Relaxed structures: Hf2Ni2GeSi3

A uniaxial stress strained Hf2Ni2GeSi3 along [100]. Positive strain is tensile. Indices refer to the conventional cell of the ordered crystal (Pm). On the hexagonal axes of the simpler crystal in which Si and Ge aren't told apart, [100] is of the type <0001>. The atoms and the rest of the lattice relaxed, so that the only stress is the imposed one.

Hf2Ni2GeSi3 (Pm), relaxed in PBE (VASP):
{"group": "Pm", "cell": {"a": 5.527, "b": 3.699, "c": 6.427, "beta": 90.01}, "sites": [["Ge", "1a", 0.1932, 0, 0.4165], ["Hf", "1a", 0.4973, 0, 0.7594], ["Hf", "1b", 0.5078, 0.5, 0.2404], ["Ni", "1a", 0.9961, 0, 0.75], ["Ni", "1b", 0.9928, 0.5, 0.25], ["Si", "1a", 0.8339, 0, 0.0803], ["Si", "1b", 0.1632, 0.5, 0.9181], ["Si", "1b", 0.8156, 0.5, 0.5853]]}

Hf2Ni2GeSi3 (Pm), -2% uniaxial strain along [100], relaxed in PBE (VASP):
{"group": "Pm", "cell": {"a": 5.417, "b": 3.729, "c": 6.465, "beta": 90.02}, "sites": [["Ge", "1a", 0.1926, 0, 0.417], ["Hf", "1a", 0.4976, 0, 0.76], ["Hf", "1b", 0.5068, 0.5, 0.2398], ["Ni", "1a", 0.9955, 0, 0.7502], ["Ni", "1b", 0.9942, 0.5, 0.2497], ["Si", "1a", 0.8354, 0, 0.0816], ["Si", "1b", 0.1616, 0.5, 0.917], ["Si", "1b", 0.8163, 0.5, 0.5847]]}

Hf2Ni2GeSi3 (Pm), -1% uniaxial strain along [100], relaxed in PBE (VASP):
{"group": "Pm", "cell": {"a": 5.473, "b": 3.715, "c": 6.444, "beta": 90.02}, "sites": [["Ge", "1a", 0.1928, 0, 0.4166], ["Hf", "1a", 0.4974, 0, 0.7596], ["Hf", "1b", 0.5073, 0.5, 0.2402], ["Ni", "1a", 0.9958, 0, 0.7501], ["Ni", "1b", 0.9935, 0.5, 0.2498], ["Si", "1a", 0.8346, 0, 0.0811], ["Si", "1b", 0.1625, 0.5, 0.9175], ["Si", "1b", 0.8161, 0.5, 0.5851]]}

Hf2Ni2GeSi3 (Pm), +1% uniaxial strain along [100], relaxed in PBE (VASP):
{"group": "Pm", "cell": {"a": 5.583, "b": 3.682, "c": 6.403, "beta": 90.01}, "sites": [["Ge", "1a", 0.1939, 0, 0.584], ["Hf", "1a", 0.497, 0, 0.2404], ["Hf", "1b", 0.5085, 0.5, 0.7597], ["Ni", "1a", 0.9965, 0, 0.2504], ["Ni", "1b", 0.9921, 0.5, 0.7497], ["Si", "1a", 0.8336, 0, 0.9204], ["Si", "1b", 0.1636, 0.5, 0.0813], ["Si", "1b", 0.8148, 0.5, 0.4142]]}

Hf2Ni2GeSi3 (Pm), +2% uniaxial strain along [100], relaxed in PBE (VASP):
{"group": "Pm", "cell": {"a": 5.639, "b": 3.667, "c": 6.377, "beta": 90.02}, "sites": [["Ge", "1a", 0.195, 0, 0.5845], ["Hf", "1a", 0.4965, 0, 0.2401], ["Hf", "1b", 0.5093, 0.5, 0.76], ["Ni", "1a", 0.9971, 0, 0.251], ["Ni", "1b", 0.9913, 0.5, 0.7491], ["Si", "1a", 0.8335, 0, 0.9212], ["Si", "1b", 0.1636, 0.5, 0.0806], ["Si", "1b", 0.8137, 0.5, 0.4135]]}

Hf2Ni2GeSi3 (Pm), +2% uniaxial strain along [100], other dimensions held, relaxed in PBE (VASP):
{"group": "Pm", "cell": {"a": 5.639, "b": 3.7, "c": 6.424, "beta": 90.01}, "sites": [["Ge", "1a", 0.194, 0, 0.4155], ["Hf", "1a", 0.4969, 0, 0.7593], ["Hf", "1b", 0.5091, 0.5, 0.2406], ["Ni", "1a", 0.9969, 0, 0.7497], ["Ni", "1b", 0.9914, 0.5, 0.2502], ["Si", "1a", 0.8331, 0, 0.0794], ["Si", "1b", 0.1639, 0.5, 0.9189], ["Si", "1b", 0.8147, 0.5, 0.5864]]}
